Relaxed structures: RbBiO2

In RbBiO2, every Rb atom was replaced by Na, Ag or Cs. Each began in the structure of RbBiO2, and the atoms and the lattice relaxed within its symmetry.

CsBiO2 (C2/c), held on the lattice of RbBiO2, relaxed in PBE:
{"group": "C2/c", "cell": {"a": 8.208, "b": 8.871, "c": 6.094, "beta": 124.27}, "sites": [["Bi", "4e", 0, 0.0924, 0.25], ["Cs", "4e", 0, 0.3594, 0.75], ["O", "8f", 0.1818, 0.0562, 0.7103]]}
